Crystal record: PtPdCu2 (Fm-3m)

This crystal was built from PtAgCu2 (Fm-3m) by replacing Ag by Pd.

How was it computed?
We optimised the atoms and lattice with plane-wave r2SCAN in our DFT code, keeping the symmetry. For comparison we relaxed it with the hybrid HSE06 (our DFT code), PBEsol (our DFT code) and the machine-learned potential PET-OMat-S.

Computing times, on virtual CPUs of a shared AMD EPYC server
Method | k-points | One run
r2SCAN (our DFT code) | 10×10×10 | 21 s on 1 CPU
r2SCAN (VASP) | 10×10×10 | not given
PBEsol (our DFT code) | 10×10×10 | 8.2 s on 1 CPU
r2SCAN (our DFT code, second run) | 10×10×10 | 14 s on 1 CPU
MS1 (VASP) | 10×10×10 | not given
HSE06 (our DFT code) | 8×8×8 | 18 s on 4 CPUs
PET-OMat-S | n/a | under 1 s on 1 CPU
One run is the wall time to compute the 4-atom cell from scratch, at fixed geometry with those k-points, plus any analysis of its bands, orbitals and charges, which differs between methods.

The Fermi velocity is from interpolated bands, which at times puts it 10 to 20% too low. HSE06 tends to make a metal's bands too wide and its moments too large, so a GGA is often nearer to measurement. The density of states is a broadened average over interpolated bands, and can be 20% or more from the value at the Fermi level itself.

Where are the atoms?
The crystal is cubic, Fm-3m (No. 225), with a = 5.972 Å. Its sites are Cu 8c (1/4, 1/4, 1/4); Pd 4b (0, 0, 1/2); Pt 4a (0, 0, 0).

What is known of its stability?
At 0 K, r2SCAN finds no imaginary vibration at the zone centre.

What does the calculation predict?
Property | r2SCAN | HSE06 | PBEsol | PET-OMat-S
Formation energy (eV/atom) | −0.136 | −0.180 | −0.103 | −0.122
Volume per atom (Å³) | 13.31 | 13.51 | 13.09 | 13.67
Bulk modulus (GPa) | n/a | n/a | 206 | 166
Density of states at E_F (states/eV per atom) | 1.14 | 0.48 | 1.24 | n/a
Shear modulus (GPa) | n/a | n/a | 43 | 40
Highest phonon at Γ (cm⁻¹) | 213 | 208 | 222 | 206
Mean Fermi velocity (10⁵ m/s) | 2.1 | 3.0 | 2.2 | n/a

It has no band gap in r2SCAN, and the states at the Fermi level are mainly Pt d, Cu d and Pd d. It has none in HSE06 either.